Crystal record: AuCuSnBi (P3m1)

The starting structure is that of SnCu (P6_3/mmc), with 1/2 of the Sn replaced by Bi and 1/2 of the Cu replaced by Au in one ordered arrangement.

Structure relaxed by PBE in a DFT program. Relaxed separately: the machine-learned potential SevenNet-l3i5 and r2SCAN.

Computing times, on virtual CPUs of a shared Intel Xeon (Granite Rapids) server
Method | k-points | One run
PBE | 10×10×7 | 86 s on 1 CPU
r2SCAN | 10×10×7 | 71 s on 1 CPU
SevenNet-l3i5 | n/a | under 1 s on 1 CPU
One run is the wall time to compute the 4-atom cell from scratch, at fixed geometry with those k-points, plus any analysis of its bands, orbitals and charges, which differs between methods.

The density of states is a broadened average over interpolated bands, and can be 20% or more from the value at the Fermi level itself. The Fermi velocity is from interpolated bands, which at times puts it 10 to 20% too low.

Property | Method and value
Formation energy (eV/atom) | PBE gives −0.043, SevenNet-l3i5 gives −0.056, r2SCAN gives 0.002
Volume per atom (Å³) | PBE gives 22.98, SevenNet-l3i5 gives 22.83, r2SCAN gives 22.21
Bulk modulus (GPa) | SevenNet-l3i5 gives 76
Density of states at E_F (states/eV per atom) | PBE gives 0.45, r2SCAN gives 0.43
Shear modulus (GPa) | SevenNet-l3i5 gives 16
Debye temperature from elasticity (K) | SevenNet-l3i5 gives 145
Highest phonon at Γ (cm⁻¹) | PBE gives 179, SevenNet-l3i5 gives 151
Mean Fermi velocity (10⁵ m/s) | PBE gives 7.9, r2SCAN gives 8.4

It has no band gap in PBE.

At 0 K, PBE finds no imaginary vibration at the zone centre.

data_AuCuSnBi
_symmetry_space_group_name_H-M 'P3m1'
_symmetry_Int_Tables_number 156
_cell_length_a 4.445
_cell_length_b 4.445
_cell_length_c 5.373
_cell_angle_alpha 90
_cell_angle_beta 90
_cell_angle_gamma 120
loop_
_atom_site_label
_atom_site_fract_x
_atom_site_fract_y
_atom_site_fract_z
Cu1 0 0 0.4982
Sn1 0.3333 0.6667 0.2663
Au1 0 0 0.0093
Bi1 0.6667 0.3333 0.7262